Hf5TiSi4 (P4/m)

Hf5TiSi4 was built from Hf3Si2 (P4/mbm) by replacing 16.7% of the Hf by Ti in an ordered pattern.

Method
Structure relaxed by r2SCAN in the program VASP. Also run on that structure: LDA (GPAW). Relaxed separately: the machine-learned potential PET-MAD-S 1.6 and SOGGA (VASP).

Computing times, on virtual CPUs of a shared Intel Xeon server
Method | k-points | One run
r2SCAN (VASP) | 5×5×9 | not given
LDA (GPAW) | 5×5×9 | 3.2 min on 2 CPUs
SOGGA (VASP) | 5×5×9 | not given
MS2 (VASP) | 5×5×9 | not given
PET-MAD-S 1.6 | n/a | under 1 s on 1 CPU
PBEsol+DMFT (w2dynamics) | 10×6×6 | not given
One run is the wall time to compute the 10-atom cell from scratch, at fixed geometry with those k-points, plus any analysis of its bands, orbitals and charges, which differs between methods. DMFT's k-points and times are for primitive cells, which can have fewer atoms, and one run covers its bands and all the iterations of its loop.

SOGGA is a GGA for solids, which keeps the gradient expansion to second order. The density of states is a broadened average over interpolated bands, and can be 20% or more from the value at the Fermi level itself.

Structure
data_Hf5TiSi4
_symmetry_space_group_name_H-M 'P4/m'
_symmetry_Int_Tables_number 83
_cell_length_a 6.899
_cell_length_b 6.899
_cell_length_c 3.677
_cell_angle_alpha 90
_cell_angle_beta 90
_cell_angle_gamma 90
loop_
_atom_site_label
_atom_site_fract_x
_atom_site_fract_y
_atom_site_fract_z
Si1 0.1224 0.3731 0
Ti1 0 0 0
Hf1 0.5 0.5 0
Hf2 0.3239 0.1714 0.5

Stability
At 0 K, PET-MAD-S 1.6 finds no imaginary vibration in a supercell of 80 atoms.

Properties
Method | Formation energy (eV/atom) | Volume per atom (Å³) | Bulk modulus (GPa) | Density of states within 0.4 eV of E_F (states/eV per atom)
r2SCAN | −0.837 | 17.50 | n/a | 0.67
PET-MAD-S 1.6 | −0.848 | 17.52 | 128 | n/a
LDA | n/a | n/a | n/a | 0.74
SOGGA | −0.917 | 17.09 | n/a | 0.71

It has no band gap in r2SCAN, and the states at the Fermi level are mainly Hf d and Ti d. Dynamical mean-field theory (PBEsol+DMFT in w2dynamics; U = 3.7 eV and J = 0.57 eV on Ti d) describes the paramagnet at 600 K. Such results depend on U and J. The paramagnet is a Fermi liquid. It has a mass enhancement of 1.1 and no large unscreened d moment.